Computed properties of Ba6IrPtAu2 (R3)

The starting structure is a calculated one from the Alexandria database (agm004956415).

Method
Structure relaxed by r2SCAN in our DFT code. Relaxed separately: PBEsol (our DFT code) and r2SCAN+rVV10+SOC (our DFT code).

Computing times, on virtual CPUs of a shared AMD EPYC server
Method | k-points | One run
r2SCAN (our DFT code) | 5×5×5 | 1.8 min on 1 CPU
r2SCAN (VASP) | 5×5×5 | not given
PBEsol (our DFT code) | 5×5×5 | 72 s on 1 CPU
TM (VASP) | 5×5×5 | not given
r2SCAN+rVV10+SOC (our DFT code) | 5×5×5 | 70 s on 4 CPUs
HSE06 (our DFT code) | 5×5×5 | 90 s on 8 CPUs
One run is the wall time to compute the 10-atom cell from scratch, at fixed geometry with those k-points, plus any analysis of its bands, orbitals and charges, which differs between methods.

The density of states is a broadened average over interpolated bands, and can be 20% or more from the value at the Fermi level itself. The k-mesh alone can make changes of about 3% in the density of states, so its trend here is hardly resolved.

Structure
The crystal is trigonal (R3). Its primitive cell in JSON:
{"lattice_angstrom": [[3.987, -2.3019, -7.3838], [-3.987, -2.3019, -7.3838], [0.0, 4.6038, -7.3838]], "species": ["Ba", "Ba", "Ba", "Ba", "Ba", "Ba", "Ir", "Pt", "Au", "Au"], "fractional": [[0.3679, 0.6312, 0.0006], [0.0006, 0.3679, 0.6312], [0.6312, 0.0006, 0.3679], [0.4904, 0.1409, 0.8776], [0.8776, 0.4904, 0.1409], [0.1409, 0.8776, 0.4904], [0.2561, 0.2561, 0.2561], [0.7555, 0.7555, 0.7555], [0.0684, 0.0684, 0.0684], [0.5699, 0.5699, 0.5699]]}

Stability
At 0 K, PBEsol finds no imaginary vibration at the zone centre.

Properties
Method | Formation energy (eV/atom) | Bulk modulus (GPa) | Density of states within 0.4 eV of E_F (states/eV per atom) | Shear modulus (GPa)
r2SCAN | −0.552 | n/a | 0.63 | n/a
PBEsol | −0.428 | 28 | 0.63 | 10
r2SCAN+rVV10+SOC | −0.457 | n/a | 0.63 | n/a